Relaxed structures: Sb2CrS6

In Sb2CrS6, one S atom in 24 (next to 1 Cr and 2 Sb) was replaced by P or Se. All runs used one cell of 36 atoms, in which the atoms and the lattice relaxed.

Sb2CrS6 (P-1), spin-polarized, relaxed in rVV10:
{"group": "P-1", "cell": {"a": 3.668, "b": 7.224, "c": 7.999, "alpha": 101.04, "beta": 103.22, "gamma": 90.03}, "sites": [["Cr", "1a", 0, 0, 0], ["S", "2i", 0.157, 0.0669, 0.3145], ["S", "2i", 0.1638, 0.5935, 0.327], ["S", "2i", 0.4946, 0.2226, 0.9891], ["Sb", "2i", 0.339, 0.6733, 0.6779]]}

P substituting for S (next to 1 Cr and 2 Sb) in Sb2CrS6 (P-1), 1 in 24, spin-polarized, relaxed in rVV10:
36
Lattice="-7.7876 5.4935 -0.5954 -5.83 -1.8304 -7.539 -1.9514 -7.3156 6.9376" pbc="T T T"
Cr -5.845 -1.832 -7.505
Sb -11.716 1.886 -5.761
S -9.19 -1.83 -4.907
S -9.152 1.823 -4.89
S -12.193 0.062 -3.858
S -4.404 -1.837 -3.217
Sb -9.646 0.02 -3.061
Sb -9.667 3.67 -3.061
Sb -9.676 -3.658 -3.038
S -7.269 -7.316 -2.107
S -7.29 -3.652 -2.133
S -7.274 -0.005 -2.132
S -7.28 3.671 -2.11
S -10.113 -5.501 -1.236
S -10.108 -1.81 -1.239
S -10.107 1.837 -1.248
P -13.201 -3.654 -0.669
S -2.352 -0.009 -0.658
Cr -7.805 -5.479 -0.586
Cr -7.793 -1.827 -0.584
Cr -7.797 1.828 -0.588
S -5.464 -5.46 0.049
S -5.463 1.813 0.05
S -5.487 -1.827 0.058
S -8.301 -7.312 0.982
S -8.308 -3.651 0.96
S -8.307 0.005 0.958
S -8.304 3.651 0.985
Sb -5.881 -7.37 1.771
Sb -5.92 -3.665 1.864
Sb -5.918 0.015 1.864
S -11.105 -1.812 2.044
S -3.366 -3.647 2.628
S -6.36 -5.544 3.673
S -6.411 -1.824 3.739
Sb -3.818 -5.507 4.483

Se substituting for S (next to 1 Cr and 2 Sb) in Sb2CrS6 (P-1), 1 in 24, spin-polarized, relaxed in rVV10:
36
Lattice="-7.7789 5.5124 -0.5905 -5.8199 -1.8369 -7.5671 -1.9544 -7.3431 6.9722" pbc="T T T"
Sb -11.734 1.822 -5.676
S -9.159 -1.832 -4.918
S -9.155 1.827 -4.902
S -12.212 0.001 -3.822
S -4.439 -1.839 -3.231
Sb -9.633 -3.67 -3.064
Sb -9.634 0.004 -3.057
Sb -9.659 3.671 -3.058
S -7.27 -7.341 -2.138
S -7.257 -3.67 -2.132
S -7.259 0.002 -2.132
S -7.279 3.677 -2.134
S -10.087 -5.507 -1.245
S -10.085 -1.829 -1.246
S -10.096 1.832 -1.243
S -2.338 0 -0.659
Cr -7.778 -5.506 -0.589
Se -13.11 -3.668 -0.64
Cr -7.777 -1.834 -0.59
Cr -7.782 1.839 -0.586
Cr -0.037 -0.001 -0.016
S -5.464 -5.494 0.07
S -5.465 -1.833 0.061
S -5.468 1.828 0.07
S -8.291 -7.349 0.949
S -8.301 -3.669 0.952
S -8.299 0.001 0.954
S -8.296 3.678 0.953
Sb -5.909 -7.329 1.887
Sb -5.916 -3.664 1.871
Sb -5.913 0 1.874
S -11.113 -1.821 2.072
S -3.344 -3.667 2.645
S -6.399 -5.505 3.737
S -6.397 -1.832 3.736
Sb -3.825 -5.504 4.503
